Relaxed structures: Ta2MoCN2

In Ta2MoCN2, a fraction x of the Mo atoms was replaced by Ru. Every composition used one cell of 12 atoms with 2 of these sites, and the atoms and the lattice relaxed.

Ta2MoCN2 (Pm), relaxed in vdW-DF (SIESTA):
{"group": "Pm", "cell": {"a": 5.252, "b": 2.926, "c": 5.303, "beta": 119.41}, "sites": [["C", "1a", 0.3892, 0, 0.9959], ["Mo", "1b", 0.3355, 0.5, 0.6724], ["N", "1a", 0.0005, 0, 0.3884], ["N", "1a", 0.6154, 0, 0.6118], ["Ta", "1a", 0.9939, 0, 0.9996], ["Ta", "1b", 0.6656, 0.5, 0.3319]]}

Ta4MoRuC2N4 (Cm), relaxed in PBEsol (VASP):
{"group": "Cm", "cell": {"a": 10.155, "b": 5.767, "c": 5.293, "beta": 119.52}, "sites": [["C", "4b", 0.4493, 0.2442, 0.0046], ["Mo", "2a", 0.0825, 0.5, 0.3354], ["N", "4b", 0.0568, 0.2547, 0.6183], ["N", "4b", 0.2534, 0.2593, 0.3928], ["Ru", "2a", 0.0717, 0, 0.2844], ["Ta", "2a", 0.4139, 0, 0.6644], ["Ta", "2a", 0.4199, 0.5, 0.6691], ["Ta", "4b", 0.2465, 0.2517, 0.0077]]}

Ta4MoRuC2N4 (Cm), relaxed in vdW-DF (SIESTA):
{"group": "Cm", "cell": {"a": 10.404, "b": 5.889, "c": 5.458, "beta": 120.07}, "sites": [["C", "4b", 0.4433, 0.2411, 0.9981], ["Mo", "2a", 0.0806, 0.5, 0.335], ["N", "4b", 0.0585, 0.2603, 0.6308], ["N", "4b", 0.2558, 0.2629, 0.3917], ["Ru", "2a", 0.0747, 0, 0.2634], ["Ta", "2a", 0.4138, 0, 0.6661], ["Ta", "2a", 0.4216, 0.5, 0.6699], ["Ta", "4b", 0.2472, 0.2527, 0.0122]]}

Ta2RuCN2 (Pm), relaxed in PBEsol (VASP):
{"group": "Pm", "cell": {"a": 4.974, "b": 2.904, "c": 5.247, "beta": 117.23}, "sites": [["C", "1a", 0.3977, 0, 0.9932], ["N", "1a", 0.6171, 0, 0.6041], ["N", "1a", 0.993, 0, 0.376], ["Ru", "1b", 0.3486, 0.5, 0.7077], ["Ta", "1a", 0.9781, 0, 0.9865], ["Ta", "1b", 0.6655, 0.5, 0.3325]]}

Ta2RuCN2 (Pm), relaxed in vdW-DF (SIESTA):
{"group": "Pm", "cell": {"a": 5.163, "b": 2.961, "c": 5.355, "beta": 117.36}, "sites": [["C", "1a", 0.3916, 0, 0.9994], ["N", "1a", 0.6291, 0, 0.6064], ["N", "1a", 0.9825, 0, 0.3628], ["Ru", "1b", 0.3493, 0.5, 0.7148], ["Ta", "1a", 0.9798, 0, 0.9849], ["Ta", "1b", 0.6677, 0.5, 0.3316]]}
